Relaxed structures: VCr2AlO6

Biaxial strain was applied to VCr2AlO6 in the (0001) plane. Positive strain is tensile. The atoms and the rest of the lattice relaxed, so that the only stress is the imposed one.

VCr2AlO6 (R3), -2% biaxial strain in the (0001) plane, spin-polarized, not the ground state, relaxed in PBE:
{"group": "R3", "cell": {"a": 4.885, "c": 13.808}, "sites": [["Al", "3a", 0, 0, 0.8489], ["Cr", "3a", 0, 0, 0.1511], ["Cr", "3a", 0, 0, 0.651], ["O", "9b", 0.0253, 0.3469, 0.9146], ["O", "9b", 0.0351, 0.6711, 0.4192], ["V", "3a", 0, 0, 0.3479]]}

VCr2AlO6 (R3), -1% biaxial strain in the (0001) plane, spin-polarized, not the ground state, relaxed in PBE:
{"group": "R3", "cell": {"a": 4.934, "c": 13.684}, "sites": [["Al", "3a", 0, 0, 0.1504], ["Cr", "3a", 0, 0, 0.3495], ["Cr", "3a", 0, 0, 0.8495], ["O", "9b", 0.0042, 0.7025, 0.2477], ["O", "9b", 0.0122, 0.319, 0.752], ["V", "3a", 0, 0, 0.6514]]}

VCr2AlO6 (R3), +1% biaxial strain in the (0001) plane, spin-polarized, not the ground state, relaxed in PBE:
{"group": "R3", "cell": {"a": 5.034, "c": 13.443}, "sites": [["Al", "3a", 0, 0, 0.1491], ["Cr", "3a", 0, 0, 0.3505], ["Cr", "3a", 0, 0, 0.8506], ["O", "9b", 0.0038, 0.7039, 0.2481], ["O", "9b", 0.0131, 0.3173, 0.7518], ["V", "3a", 0, 0, 0.65]]}

VCr2AlO6 (R3), +2% biaxial strain in the (0001) plane, spin-polarized, not the ground state, relaxed in PBE:
{"group": "R3", "cell": {"a": 5.084, "c": 13.327}, "sites": [["Al", "3a", 0, 0, 0.1485], ["Cr", "3a", 0, 0, 0.3509], ["Cr", "3a", 0, 0, 0.8512], ["O", "9b", 0.0037, 0.7046, 0.2483], ["O", "9b", 0.0134, 0.3165, 0.7518], ["V", "3a", 0, 0, 0.6493]]}

VCr2AlO6 (R3), +2% biaxial strain in the (0001) plane, other dimensions held, spin-polarized, not the ground state, relaxed in PBE:
{"group": "R3", "cell": {"a": 5.084, "c": 13.562}, "sites": [["Al", "3a", 0, 0, 0.149], ["Cr", "3a", 0, 0, 0.3501], ["Cr", "3a", 0, 0, 0.8505], ["O", "9b", 0.004, 0.7045, 0.2482], ["O", "9b", 0.0133, 0.3164, 0.7519], ["V", "3a", 0, 0, 0.65]]}
